Relaxed structures: RbGeO6I

One point defect at a time was put into RbGeO6I: Ge interstitial; He interstitial; Ar interstitial. The perfect cell has 27 atoms. Its lattice was held, and the atoms relaxed.

RbGeO6I (P312), relaxed in r2SCAN+SOC (our DFT code):
{"group": "P312", "cell": {"a": 5.035, "c": 6.432}, "sites": [["Ge", "1d", "1/3", "2/3", 0.5], ["I", "1f", "2/3", "1/3", 0.5], ["O", "6l", 0.3835, 0.0019, 0.6663], ["Rb", "1a", 0, 0, 0]]}

RbGeO6I (P312), relaxed in LDA (CP2K):
{"group": "P312", "cell": {"a": 5.079, "c": 6.239}, "sites": [["Ge", "1d", "1/3", "2/3", 0.5], ["I", "1f", "2/3", "1/3", 0.5], ["O", "6l", 0.0096, 0.3875, 0.675], ["Rb", "1a", 0, 0, 0]]}

A neutral Ge interstitial in RbGeO6I (P312), 27-atom cell, relaxed in HSE06 (our DFT code):
28
Lattice="5.0271 0 6.463 -2.5136 4.3536 6.463 -2.5136 -4.3536 6.463" pbc="T T T"
O -0.536 1.632 4.106
O -0.942 -1.731 4.324
O 1.889 0.15 4.357
Rb 0.086 -0.339 6.482
Rb 4.726 0.18 6.572
O -1.24 -2.695 8.466
O -1.827 0.113 8.495
O 1.116 -1.681 8.676
O 3.077 0.086 8.754
O 0.914 1.738 8.826
O -1.533 2.783 8.782
Ge -2.315 -1.453 9.433
I -2.552 1.442 9.616
I 0.141 -2.89 9.723
I 2.738 1.667 9.683
Ge 2.55 -1.358 9.812
Ge -0.011 2.888 9.95
O -3.176 -0.07 10.52
O -0.771 -1.492 10.561
O -1.104 1.534 10.82
O 1.6 -2.642 10.852
O 2.014 0.061 10.95
O 0.989 2.505 11.482
Ge 0.629 0.806 12.069
Rb -2.007 -1.169 12.942
O 1.241 -1.79 14.787
O 1.009 1.782 15.032
O -1.679 -0.055 15.375

A neutral Ge interstitial in RbGeO6I (P312), 27-atom cell, relaxed in PBEsol (our DFT code):
28
Lattice="5.0544 0 6.3906 -2.5272 4.3772 6.3906 -2.5272 -4.3772 6.3906" pbc="T T T"
O -0.544 1.656 4.115
O -0.953 -1.733 4.302
O 1.903 0.145 4.353
Rb 0.072 -0.305 6.405
Rb 4.768 0.169 6.493
O -1.261 -2.722 8.346
O -1.826 0.107 8.372
O 1.124 -1.691 8.535
O 3.098 0.072 8.614
O 0.888 1.733 8.7
O -1.539 2.814 8.661
Ge -2.338 -1.467 9.326
I -2.567 1.448 9.506
I 0.143 -2.905 9.617
I 2.736 1.67 9.575
Ge 2.566 -1.367 9.686
Ge -0.01 2.906 9.844
O -3.202 -0.08 10.43
O -0.774 -1.481 10.463
O 1.621 -2.647 10.757
O 2.035 0.054 10.85
O -1.099 1.562 10.751
O 1.04 2.512 11.361
Ge 0.614 0.804 11.957
Rb -2.038 -1.167 12.792
O 1.261 -1.798 14.581
O 1.007 1.785 14.823
O -1.67 -0.072 15.193

A neutral Ge interstitial in RbGeO6I (P312), 27-atom cell, relaxed in r2SCAN (our DFT code):
28
Lattice="5.0344 0 6.4316 -2.5172 4.36 6.4316 -2.5172 -4.36 6.4316" pbc="T T T"
O -0.532 1.634 4.093
O -0.95 -1.724 4.313
O 1.893 0.147 4.36
Rb 0.091 -0.32 6.449
Rb 4.752 0.164 6.533
O -1.241 -2.71 8.407
O -1.821 0.113 8.435
O 1.121 -1.679 8.618
O 3.08 0.084 8.691
O -1.534 2.803 8.734
O 0.887 1.72 8.783
Ge -2.315 -1.458 9.374
I -2.561 1.445 9.565
I 2.737 1.68 9.625
I 0.147 -2.896 9.679
Ge 2.553 -1.351 9.76
Ge -0.015 2.887 9.917
O -0.773 -1.483 10.512
O -3.195 -0.08 10.468
O 1.61 -2.635 10.816
O -1.111 1.541 10.792
O 2.021 0.065 10.911
O 0.996 2.499 11.449
Ge 0.634 0.795 12.036
Rb -2.041 -1.167 12.877
O 1.257 -1.791 14.679
O 1.004 1.789 14.938
O -1.66 -0.072 15.312

A neutral Ge interstitial in RbGeO6I (P312), 27-atom cell, relaxed in r2SCAN+SOC (our DFT code):
28
Lattice="5.0351 0 6.4324 -2.5175 4.3605 6.4324 -2.5175 -4.3605 6.4324" pbc="T T T"
O -0.531 1.634 4.092
O -0.95 -1.724 4.314
O 1.893 0.146 4.361
Rb 0.092 -0.321 6.45
Rb 4.752 0.164 6.534
O -1.241 -2.71 8.407
O -1.821 0.112 8.435
O 1.122 -1.679 8.62
O 3.081 0.084 8.693
O -1.534 2.804 8.735
O 0.887 1.72 8.783
Ge -2.315 -1.458 9.374
I -2.562 1.446 9.566
I 2.738 1.681 9.627
I 0.147 -2.897 9.68
Ge 2.553 -1.35 9.762
Ge -0.015 2.887 9.918
O -0.774 -1.483 10.513
O -3.196 -0.081 10.468
O 1.61 -2.635 10.818
O -1.111 1.541 10.794
O 2.021 0.064 10.914
O 0.995 2.498 11.45
Ge 0.634 0.795 12.037
Rb -2.041 -1.167 12.878
O 1.258 -1.792 14.68
O 1.003 1.79 14.939
O -1.66 -0.073 15.314

A neutral Ge interstitial in RbGeO6I (P312), 27-atom cell, relaxed in LDA (CP2K):
28
Lattice="5.0792 0 6.2393 -2.5396 4.3987 6.2393 -2.5396 -4.3987 6.2393" pbc="T T T"
O -0.513 1.689 4.022
O -1.009 -1.698 4.224
O 1.932 0.092 4.322
Rb 0.074 -0.259 6.253
Rb 4.817 0.129 6.321
O -1.295 -2.728 8.094
O -1.832 0.072 8.123
O 1.158 -1.675 8.296
O 3.106 0.035 8.365
O -1.506 2.866 8.44
O 0.846 1.736 8.499
Ge -2.35 -1.481 9.067
I -2.593 1.46 9.273
I 2.739 1.691 9.347
I 0.148 -2.927 9.398
Ge 2.569 -1.351 9.448
Ge -0.019 2.902 9.645
O -0.809 -1.449 10.21
O -3.228 -0.137 10.189
O 1.673 -2.612 10.541
O 2.028 0.057 10.606
O -1.09 1.609 10.564
O 1.062 2.472 11.116
Ge 0.63 0.789 11.734
Rb -2.083 -1.166 12.487
O 1.307 -1.788 14.176
O 0.963 1.824 14.419
O -1.647 -0.152 14.868

A neutral He interstitial in RbGeO6I (P312), 27-atom cell, relaxed in HSE06 (our DFT code):
{"group": "R32", "cell": {"a": 8.707, "c": 19.389}, "sites": [["Ge", "3a", 0, 0, 0], ["Ge", "6c", 0, 0, 0.3329], ["He", "3b", 0, 0, 0.5], ["I", "9d", 0, 0.3332, 0], ["O", "18f", 0.0771, 0.2068, 0.9452], ["O", "18f", 0.0777, 0.2076, 0.2783], ["O", "18f", 0.0787, 0.2076, 0.6125], ["Rb", "9e", 0, 0.6626, 0.5]]}

A neutral He interstitial in RbGeO6I (P312), 27-atom cell, relaxed in PBEsol (our DFT code):
{"group": "R32", "cell": {"a": 8.754, "c": 19.172}, "sites": [["Ge", "3a", 0, 0, 0], ["Ge", "6c", 0, 0, 0.3328], ["He", "3b", 0, 0, 0.5], ["I", "9d", 0, 0.3332, 0], ["O", "18f", 0.0774, 0.206, 0.9434], ["O", "18f", 0.0781, 0.2069, 0.2766], ["O", "18f", 0.0792, 0.2069, 0.6109], ["Rb", "9e", 0, 0.6634, 0.5]]}

A neutral He interstitial in RbGeO6I (P312), 27-atom cell, relaxed in r2SCAN (our DFT code):
{"group": "R32", "cell": {"a": 8.72, "c": 19.295}, "sites": [["Ge", "3a", 0, 0, 0], ["Ge", "6c", 0, 0, 0.3329], ["He", "3b", 0, 0, 0.5], ["I", "9d", 0, 0.3332, 0], ["O", "18f", 0.0778, 0.2065, 0.9445], ["O", "18f", 0.0783, 0.2072, 0.2776], ["O", "18f", 0.0793, 0.2072, 0.6117], ["Rb", "9e", 0, 0.6635, 0.5]]}

A neutral He interstitial in RbGeO6I (P312), 27-atom cell, relaxed in r2SCAN+SOC (our DFT code):
{"group": "R32", "cell": {"a": 8.721, "c": 19.297}, "sites": [["Ge", "3a", 0, 0, 0], ["Ge", "6c", 0, 0, 0.3329], ["He", "3b", 0, 0, 0.5], ["I", "9d", 0, 0.3332, 0], ["O", "18f", 0.0778, 0.2064, 0.9445], ["O", "18f", 0.0783, 0.2071, 0.2776], ["O", "18f", 0.0793, 0.2072, 0.6117], ["Rb", "9e", 0, 0.6635, 0.5]]}

A neutral Ar interstitial in RbGeO6I (P312), 27-atom cell, relaxed in HSE06 (our DFT code):
{"group": "R32", "cell": {"a": 8.707, "c": 19.389}, "sites": [["Ar", "3b", 0, 0, 0.5], ["Ge", "3a", 0, 0, 0], ["Ge", "6c", 0, 0, 0.3291], ["I", "9d", 0, 0.3323, 0], ["O", "18f", 0.0725, 0.2039, 0.9444], ["O", "18f", 0.0778, 0.2107, 0.2761], ["O", "18f", 0.0859, 0.2096, 0.6166], ["Rb", "9e", 0, 0.6401, 0.5]]}

A neutral Ar interstitial in RbGeO6I (P312), 27-atom cell, relaxed in PBEsol (our DFT code):
{"group": "R32", "cell": {"a": 8.754, "c": 19.172}, "sites": [["Ar", "3b", 0, 0, 0.5], ["Ge", "3a", 0, 0, 0], ["Ge", "6c", 0, 0, 0.3286], ["I", "9d", 0, 0.3321, 0], ["O", "18f", 0.0725, 0.2029, 0.9425], ["O", "18f", 0.0781, 0.2103, 0.2742], ["O", "18f", 0.0871, 0.2092, 0.6153], ["Rb", "9e", 0, 0.6434, 0.5]]}

A neutral Ar interstitial in RbGeO6I (P312), 27-atom cell, relaxed in r2SCAN (our DFT code):
{"group": "R32", "cell": {"a": 8.72, "c": 19.295}, "sites": [["Ar", "3b", 0, 0, 0.5], ["Ge", "3a", 0, 0, 0], ["Ge", "6c", 0, 0, 0.3287], ["I", "9d", 0, 0.3321, 0], ["O", "18f", 0.0728, 0.2033, 0.9436], ["O", "18f", 0.0783, 0.2106, 0.2753], ["O", "18f", 0.0871, 0.2095, 0.6162], ["Rb", "9e", 0, 0.6419, 0.5]]}

A neutral Ar interstitial in RbGeO6I (P312), 27-atom cell, relaxed in r2SCAN+SOC (our DFT code):
{"group": "R32", "cell": {"a": 8.721, "c": 19.297}, "sites": [["Ar", "3b", 0, 0, 0.5], ["Ge", "3a", 0, 0, 0], ["Ge", "6c", 0, 0, 0.3287], ["I", "9d", 0, 0.3321, 0], ["O", "18f", 0.0728, 0.2032, 0.9436], ["O", "18f", 0.0783, 0.2105, 0.2752], ["O", "18f", 0.0872, 0.2095, 0.6162], ["Rb", "9e", 0, 0.6418, 0.5]]}
